Monoclinic Cd3Mg2ZnSe5Te from first principles

Cd3Mg2ZnSe5Te was derived from Cd3Zn3Se5Te (Cm; itself made from CdZnSe2 by substitution) by replacing 66.7% of the Zn by Mg in an ordered pattern.

The geometry is from HSE06 (VASP, 450 eV cutoff) under symmetry constraints. Values from r2SCAN (VASP) follow a separate relaxation.

Computing times, on virtual CPUs of a shared Intel Xeon server
Method | k-points | One run
HSE06 (VASP) | 3×3×3 | 6.4 min on 16 CPUs
r2SCAN (VASP) | 6×6×6 | 4 min on 16 CPUs
One run is the wall time to compute the 12-atom cell from scratch, at fixed geometry with those k-points, plus any analysis of its bands, orbitals and charges, which differs between methods. Semilocal runs correct the energies, forces and stresses of HSE06 (VASP) for a coarse k-mesh, and a single run's time leaves them out.

Spin-orbit coupling is left out of the properties listed below, though the crystal holds Te. The HSE06 k-mesh is coarse, which can put its gap about 0.1 eV off.

The crystal is monoclinic, Cm (No. 8), with a = 14.230 Å, b = 4.298 Å, c = 12.187 Å, β = 115.1°. Its sites are Zn 2a (0.6670, 0, 0.8353); Mg 2a (0.0034, 0, 0.5197), 2a (0.3255, 0, 0.1480); Se 2a (0.1657, 0, 0.7246), 2a (0.5077, 0, 0.8716), 2a (0.8348, 0, 0.5472), 2a (0.8259, 0, 0.0293), 2a (0.1704, 0, 0.2014); Cd 2a (0.3296, 0, 0.6718), 2a (0.6742, 0, 0.3313), 2a (0.9998, 0, 0.9955); Te 2a (0.4957, 0, 0.3741).

Property | Method and value
Band gap (eV) | HSE06 gives 1.97, r2SCAN gives 1.53
Formation energy (eV/atom) | HSE06 gives −0.925, r2SCAN gives −0.932
Volume per atom (Å³) | HSE06 gives 28.13, r2SCAN gives 27.99

In HSE06 the gap is direct; the valence edge is mainly Te p and Se p; the conduction edge is mainly Cd s and Se s. PBEsol in the program VASP disagrees on the band gap, giving 0.95 eV.

At 0 K, the machine-learned potential PET-MAD-S 1.6+D3(BJ) finds no imaginary vibration in a supercell of 24 atoms. Its HSE06 energy of mixing from Cd3Zn3Se5Te and Cd3Mg3Se5Te in the Cm structure is +9 meV/atom.